Relaxed structures: AlF3

In AlF3, every Al atom was replaced by Sc, Ga or In. Each began in the structure of AlF3, and the atoms and the lattice relaxed within its symmetry.

GaF3 (R-3c), held on the lattice of AlF3, relaxed in PBEsol (VASP):
{"group": "R-3c", "cell": {"a": 4.946, "c": 12.511}, "sites": [["F", "18e", 0, 0.3655, 0.25], ["Ga", "6b", 0, 0, 0]]}
